Relaxed structures: NbRh2Cu

One point defect at a time was put into NbRh2Cu: Cu vacancy; Nb-on-Cu antisite; B interstitial. The perfect cell has 32 atoms. Its lattice was held, and the atoms relaxed.

NbRh2Cu (P4/mmm), relaxed in r2SCAN+SOC:
{"group": "P4/mmm", "cell": {"a": 3.979, "c": 3.545}, "sites": [["Cu", "1c", 0.5, 0.5, 0], ["Nb", "1a", 0, 0, 0], ["Rh", "2e", 0, 0.5, 0.5]]}

A neutral Cu vacancy in NbRh2Cu (P4/mmm), 32-atom cell, relaxed in r2SCAN:
{"group": "I4/mmm", "cell": {"a": 7.96, "c": 14.175}, "sites": [["Cu", "2a", 0, 0, 0], ["Cu", "4c", 0, 0.5, 0], ["Cu", "4d", 0, 0.5, 0.25], ["Cu", "4e", 0, 0, 0.2502], ["Nb", "8f", 0.25, 0.25, 0.25], ["Nb", "8h", 0.2439, 0.2439, 0.5], ["Rh", "16n", 0, 0.2491, 0.3753], ["Rh", "16n", 0, 0.2496, 0.1243]]}

A neutral Cu vacancy in NbRh2Cu (P4/mmm), 32-atom cell, relaxed in PBEsol:
{"group": "I4/mmm", "cell": {"a": 7.893, "c": 14.19}, "sites": [["Cu", "2a", 0, 0, 0], ["Cu", "4c", 0, 0.5, 0], ["Cu", "4d", 0, 0.5, 0.25], ["Cu", "4e", 0, 0, 0.2501], ["Nb", "8f", 0.25, 0.25, 0.25], ["Nb", "8h", 0.2441, 0.2441, 0.5], ["Rh", "16n", 0, 0.249, 0.3754], ["Rh", "16n", 0, 0.2496, 0.1243]]}

A neutral Cu vacancy in NbRh2Cu (P4/mmm), 32-atom cell, relaxed in r2SCAN+SOC:
{"group": "I4/mmm", "cell": {"a": 7.959, "c": 14.182}, "sites": [["Cu", "2a", 0, 0, 0], ["Cu", "4c", 0, 0.5, 0], ["Cu", "4d", 0, 0.5, 0.25], ["Cu", "4e", 0, 0, 0.2502], ["Nb", "8f", 0.25, 0.25, 0.25], ["Nb", "8h", 0.244, 0.244, 0.5], ["Rh", "16n", 0, 0.249, 0.3754], ["Rh", "16n", 0, 0.2497, 0.1243]]}

A neutral Nb-on-Cu antisite in NbRh2Cu (P4/mmm), 32-atom cell, relaxed in r2SCAN:
{"group": "I4/mmm", "cell": {"a": 7.96, "c": 14.175}, "sites": [["Cu", "2a", 0, 0, 0], ["Cu", "4c", 0, 0.5, 0], ["Cu", "4d", 0, 0.5, 0.25], ["Cu", "4e", 0, 0, 0.2514], ["Nb", "2b", 0, 0, 0.5], ["Nb", "8f", 0.25, 0.25, 0.25], ["Nb", "8h", 0.246, 0.246, 0], ["Rh", "16n", 0, 0.2499, 0.1263], ["Rh", "16n", 0, 0.2564, 0.3736]]}

A neutral Nb-on-Cu antisite in NbRh2Cu (P4/mmm), 32-atom cell, relaxed in PBEsol:
{"group": "I4/mmm", "cell": {"a": 7.893, "c": 14.19}, "sites": [["Cu", "2a", 0, 0, 0], ["Cu", "4c", 0, 0.5, 0], ["Cu", "4d", 0, 0.5, 0.25], ["Cu", "4e", 0, 0, 0.2512], ["Nb", "2b", 0, 0, 0.5], ["Nb", "8f", 0.25, 0.25, 0.25], ["Nb", "8h", 0.2464, 0.2464, 0], ["Rh", "16n", 0, 0.2498, 0.1263], ["Rh", "16n", 0, 0.2563, 0.3737]]}

A neutral Nb-on-Cu antisite in NbRh2Cu (P4/mmm), 32-atom cell, relaxed in r2SCAN+SOC:
{"group": "I4/mmm", "cell": {"a": 7.959, "c": 14.182}, "sites": [["Cu", "2a", 0, 0, 0], ["Cu", "4c", 0, 0.5, 0], ["Cu", "4d", 0, 0.5, 0.25], ["Cu", "4e", 0, 0, 0.2514], ["Nb", "2b", 0, 0, 0.5], ["Nb", "8f", 0.25, 0.25, 0.25], ["Nb", "8h", 0.2461, 0.2461, 0], ["Rh", "16n", 0, 0.25, 0.1263], ["Rh", "16n", 0, 0.2564, 0.3736]]}

A neutral B interstitial in NbRh2Cu (P4/mmm), 32-atom cell, relaxed in r2SCAN:
{"group": "I4/mmm", "cell": {"a": 7.96, "c": 14.175}, "sites": [["B", "2b", 0, 0, 0.5], ["Cu", "4e", 0, 0, 0.1257], ["Cu", "4e", 0, 0, 0.3624], ["Cu", "8g", 0, 0.5, 0.1253], ["Nb", "16m", 0.2454, 0.2454, 0.1265], ["Rh", "8i", 0, 0.2498, 0], ["Rh", "8j", 0, 0.2563, 0.5], ["Rh", "16n", 0, 0.253, 0.2501]]}

A neutral B interstitial in NbRh2Cu (P4/mmm), 32-atom cell, relaxed in PBEsol:
{"group": "I4/mmm", "cell": {"a": 7.893, "c": 14.19}, "sites": [["B", "2b", 0, 0, 0.5], ["Cu", "4e", 0, 0, 0.1255], ["Cu", "4e", 0, 0, 0.3627], ["Cu", "8g", 0, 0.5, 0.1255], ["Nb", "16m", 0.2457, 0.2457, 0.1265], ["Rh", "8i", 0, 0.2496, 0], ["Rh", "8j", 0, 0.2575, 0.5], ["Rh", "16n", 0, 0.2528, 0.25]]}

A neutral B interstitial in NbRh2Cu (P4/mmm), 32-atom cell, relaxed in r2SCAN+SOC:
{"group": "I4/mmm", "cell": {"a": 7.959, "c": 14.182}, "sites": [["B", "2b", 0, 0, 0.5], ["Cu", "4e", 0, 0, 0.1256], ["Cu", "4e", 0, 0, 0.3624], ["Cu", "8g", 0, 0.5, 0.1253], ["Nb", "16m", 0.2455, 0.2455, 0.1265], ["Rh", "8i", 0, 0.2497, 0], ["Rh", "8j", 0, 0.2562, 0.5], ["Rh", "16n", 0, 0.2529, 0.2501]]}
